Relaxed structures: CdS

A uniaxial stress strained CdS along [001]. Positive strain is tensile. The atoms and the rest of the lattice relaxed, so that the only stress is the imposed one.

CdS (F-43m), relaxed in vdW-DF-cx (Quantum ESPRESSO):
{"group": "F-43m", "cell": {"a": 5.846}, "sites": [["Cd", "4a", 0, 0, 0], ["S", "4c", 0.25, 0.25, 0.25]]}

CdS (F-43m), relaxed in r2SCAN+D3(BJ) (GPAW):
{"group": "F-43m", "cell": {"a": 5.842}, "sites": [["Cd", "4a", 0, 0, 0], ["S", "4c", 0.25, 0.25, 0.25]]}

CdS (F-43m), relaxed in LDA (CP2K):
{"group": "F-43m", "cell": {"a": 5.801}, "sites": [["Cd", "4a", 0, 0, 0], ["S", "4c", 0.25, 0.25, 0.25]]}

CdS (F-43m), -2% uniaxial strain along [001], relaxed in r2SCAN (our DFT code):
{"group": "I-4m2", "cell": {"a": 4.192, "c": 5.761}, "sites": [["Cd", "2a", 0, 0, 0], ["S", "2d", 0, 0.5, 0.75]]}

CdS (F-43m), -2% uniaxial strain along [001], relaxed in vdW-DF-cx (Quantum ESPRESSO):
{"group": "I-4m2", "cell": {"a": 4.17, "c": 5.729}, "sites": [["Cd", "2a", 0, 0, 0], ["S", "2d", 0, 0.5, 0.75]]}

CdS (F-43m), -2% uniaxial strain along [001], relaxed in r2SCAN+D3(BJ) (GPAW):
{"group": "I-4m2", "cell": {"a": 4.167, "c": 5.726}, "sites": [["Cd", "2a", 0, 0, 0], ["S", "2d", 0, 0.5, 0.75]]}

CdS (F-43m), -2% uniaxial strain along [001], relaxed in LDA (CP2K):
{"group": "I-4m2", "cell": {"a": 4.137, "c": 5.686}, "sites": [["Cd", "2a", 0, 0, 0], ["S", "2d", 0, 0.5, 0.75]]}

CdS (F-43m), -1% uniaxial strain along [001], relaxed in r2SCAN (our DFT code):
{"group": "I-4m2", "cell": {"a": 4.174, "c": 5.819}, "sites": [["Cd", "2a", 0, 0, 0], ["S", "2d", 0, 0.5, 0.75]]}

CdS (F-43m), -1% uniaxial strain along [001], relaxed in vdW-DF-cx (Quantum ESPRESSO):
{"group": "I-4m2", "cell": {"a": 4.152, "c": 5.788}, "sites": [["Cd", "2a", 0, 0, 0], ["S", "2c", 0, 0.5, 0.25]]}

CdS (F-43m), -1% uniaxial strain along [001], relaxed in r2SCAN+D3(BJ) (GPAW):
{"group": "I-4m2", "cell": {"a": 4.149, "c": 5.784}, "sites": [["Cd", "2a", 0, 0, 0], ["S", "2d", 0, 0.5, 0.75]]}

CdS (F-43m), -1% uniaxial strain along [001], relaxed in LDA (CP2K):
{"group": "I-4m2", "cell": {"a": 4.12, "c": 5.744}, "sites": [["Cd", "2a", 0, 0, 0], ["S", "2d", 0, 0.5, 0.75]]}

CdS (F-43m), +1% uniaxial strain along [001], relaxed in r2SCAN (our DFT code):
{"group": "I-4m2", "cell": {"a": 4.138, "c": 5.937}, "sites": [["Cd", "2a", 0, 0, 0], ["S", "2d", 0, 0.5, 0.75]]}

CdS (F-43m), +1% uniaxial strain along [001], relaxed in vdW-DF-cx (Quantum ESPRESSO):
{"group": "I-4m2", "cell": {"a": 4.116, "c": 5.904}, "sites": [["Cd", "2a", 0, 0, 0], ["S", "2d", 0, 0.5, 0.75]]}

CdS (F-43m), +1% uniaxial strain along [001], relaxed in r2SCAN+D3(BJ) (GPAW):
{"group": "I-4m2", "cell": {"a": 4.113, "c": 5.901}, "sites": [["Cd", "2a", 0, 0, 0], ["S", "2d", 0, 0.5, 0.75]]}

CdS (F-43m), +1% uniaxial strain along [001], relaxed in LDA (CP2K):
{"group": "I-4m2", "cell": {"a": 4.085, "c": 5.86}, "sites": [["Cd", "2a", 0, 0, 0], ["S", "2d", 0, 0.5, 0.75]]}

CdS (F-43m), +2% uniaxial strain along [001], relaxed in r2SCAN (our DFT code):
{"group": "I-4m2", "cell": {"a": 4.121, "c": 5.996}, "sites": [["Cd", "2a", 0, 0, 0], ["S", "2d", 0, 0.5, 0.75]]}

CdS (F-43m), +2% uniaxial strain along [001], relaxed in vdW-DF-cx (Quantum ESPRESSO):
{"group": "I-4m2", "cell": {"a": 4.098, "c": 5.963}, "sites": [["Cd", "2a", 0, 0, 0], ["S", "2d", 0, 0.5, 0.75]]}

CdS (F-43m), +2% uniaxial strain along [001], relaxed in r2SCAN+D3(BJ) (GPAW):
{"group": "I-4m2", "cell": {"a": 4.095, "c": 5.959}, "sites": [["Cd", "2a", 0, 0, 0], ["S", "2d", 0, 0.5, 0.75]]}

CdS (F-43m), +2% uniaxial strain along [001], relaxed in LDA (CP2K):
{"group": "I-4m2", "cell": {"a": 4.068, "c": 5.918}, "sites": [["Cd", "2a", 0, 0, 0], ["S", "2d", 0, 0.5, 0.75]]}

CdS (F-43m), +2% uniaxial strain along [001], other dimensions held, relaxed in r2SCAN (our DFT code):
{"group": "I-4m2", "cell": {"a": 4.156, "c": 5.996}, "sites": [["Cd", "2a", 0, 0, 0], ["S", "2d", 0, 0.5, 0.75]]}

CdS (F-43m), +2% uniaxial strain along [001], other dimensions held, relaxed in vdW-DF-cx (Quantum ESPRESSO):
{"group": "I-4m2", "cell": {"a": 4.134, "c": 5.963}, "sites": [["Cd", "2a", 0, 0, 0], ["S", "2d", 0, 0.5, 0.75]]}

CdS (F-43m), +2% uniaxial strain along [001], other dimensions held, relaxed in r2SCAN+D3(BJ) (GPAW):
{"group": "I-4m2", "cell": {"a": 4.131, "c": 5.959}, "sites": [["Cd", "2a", 0, 0, 0], ["S", "2d", 0, 0.5, 0.75]]}

CdS (F-43m), +2% uniaxial strain along [001], other dimensions held, relaxed in LDA (CP2K):
{"group": "I-4m2", "cell": {"a": 4.102, "c": 5.918}, "sites": [["Cd", "2a", 0, 0, 0], ["S", "2d", 0, 0.5, 0.75]]}
